Computed properties of Sr2Y2Au2SeS5 (Pm)

This crystal was built from SrYAuSe3 (P21/m) by replacing 83.3% of the Se by S in an ordered pattern.

HSE06: hybrid DFT (VASP), gave the structure
r2SCAN: meta-GGA DFT (VASP), relaxed for itself
PET-OMAD-S: machine-learned potential, relaxed for itself
M08-SO: hybrid DFT (VASP), at the HSE06 geometry

Computing times, on virtual CPUs of a shared Intel Xeon server
Method | k-points | One run
HSE06 (VASP) | 2×4×2 | 11 min on 16 CPUs
r2SCAN (VASP) | 3×6×3 | 5.3 min on 2 CPUs
M08-SO (VASP) | 2×3×2 | 9.8 min on 8 CPUs
PET-OMAD-S | n/a | under 1 s on 1 CPU
One run is the wall time to compute the 12-atom cell from scratch, at fixed geometry with those k-points, plus any analysis of its bands, orbitals and charges, which differs between methods. Semilocal runs correct the energies, forces and stresses of HSE06 (VASP) for a coarse k-mesh, and a single run's time leaves them out.

The formation energy's elemental references include the S8 molecule. M08-SO is a global hybrid meta-GGA of the Minnesota family, with many parameters that were fitted to molecules. M08-SO typically makes a semiconductor's gap 1.7 eV too wide. The HSE06 k-mesh is coarse, which can put its gap about 0.05 eV off.

The crystal is monoclinic (Pm). Its primitive cell in POSCAR format:
Sr2Y2Au2SeS5
1.0
8.2759 0 0.2626
0 4.0278 0
-2.4625 0 8.5975
S Se Sr Y Au
5 1 2 2 2
Direct
0.1028 0.75 0.8626
0.8985 0.25 0.1348
0.5641 0.75 0.8487
0.7413 0.75 0.4844
0.2607 0.25 0.5135
0.4342 0.25 0.1577
0.1864 0.75 0.2376
0.8062 0.25 0.7642
0.679 0.75 0.1665
0.3264 0.25 0.8284
0.1141 0.75 0.5843
0.8864 0.25 0.4172

Property | Method and value
Band gap (eV) | HSE06 gives 1.30, r2SCAN gives 0.54, M08-SO gives 3.47
Formation energy (eV/atom) | HSE06 gives −1.686, r2SCAN gives −1.771, PET-OMAD-S gives −1.580
Volume per atom (Å³) | HSE06 gives 24.10, r2SCAN gives 24.17, PET-OMAD-S gives 23.26
Bulk modulus (GPa) | PET-OMAD-S gives 55

In HSE06 the gap is nearly direct; the valence edge is mainly S p and Au d.

At 0 K, PET-OMAD-S finds no imaginary vibration in a supercell of 24 atoms. Its HSE06 energy of mixing from SrYAuSe3 and SrYAuS3 in the P21/m structure is +17 meV/atom.